Relaxed structures: MgCd2ZnO4

The amount of As in MgCd2ZnO4 was varied, by putting it in place of one O atom (next to 1 Cd, 1 Mg and 2 Zn) in cells of 32, 16 and 8 atoms. In each cell the atoms and the lattice relaxed.

As substituting for O (next to 1 Cd, 1 Mg and 2 Zn) in MgCd2ZnO4 (Pm), 6.25% As, spin-polarized, relaxed in PBEsol (VASP):
32
Lattice="-5.311 0 -6.121 5.35 0 -6.1474 5.3305 -7.0126 -0.0132" pbc="T T T"
O 0.585 -1.7 -11.391
Cd -0.205 0 -10.246
O 3.154 -3.553 -10.078
Mg 2.703 -3.484 -8.167
Mg -2.722 0 -8.133
Mg 3.611 0 -8.135
O 0.726 -3.553 -8.011
O 6.056 -3.46 -8.024
As 0.869 0 -7.954
O 3.226 -5.246 -7.313
O -2.105 -1.767 -7.3
O 3.505 -1.841 -7.331
Zn 0.171 -5.197 -7.135
Zn 5.197 -5.005 -7.148
Zn -0.134 -2.008 -7.135
Zn 5.502 -1.815 -7.148
O 0.566 -5.313 -5.257
Cd 7.975 -5.187 -5.34
O 5.736 -5.084 -5.264
O 0.405 -1.928 -5.251
Cd 2.644 -1.826 -5.327
Cd 2.79 -5.297 -5.105
Cd -2.54 -1.716 -5.092
Cd 0.319 0 -4.216
Cd 0.037 -3.64 -3.957
Cd 5.368 -3.372 -3.97
O 2.803 0 -4.023
O 3.135 -3.459 -3.944
O -1.905 0 -3.927
Mg 2.684 -3.529 -2.033
O 0.493 0 -1.898
O 3.486 -5.172 -1.197

As substituting for O (next to 1 Cd, 1 Mg and 2 Zn) in MgCd2ZnO4 (Pm), 25% As, relaxed in PBEsol (VASP):
8
Lattice="0 -3.313 0 -6.1759 0 0.1746 0.2228 0 -6.3018" pbc="T T T"
Cd -3.135 -1.656 -5.362
O -5.341 -1.656 -5.175
Cd -0.065 0 -4.23
O -2.275 0 -4.119
Mg -2.491 0 -2.135
As -5.1 0 -1.778
O -2.173 -1.656 -1.052
Zn -0.276 -1.656 -0.742
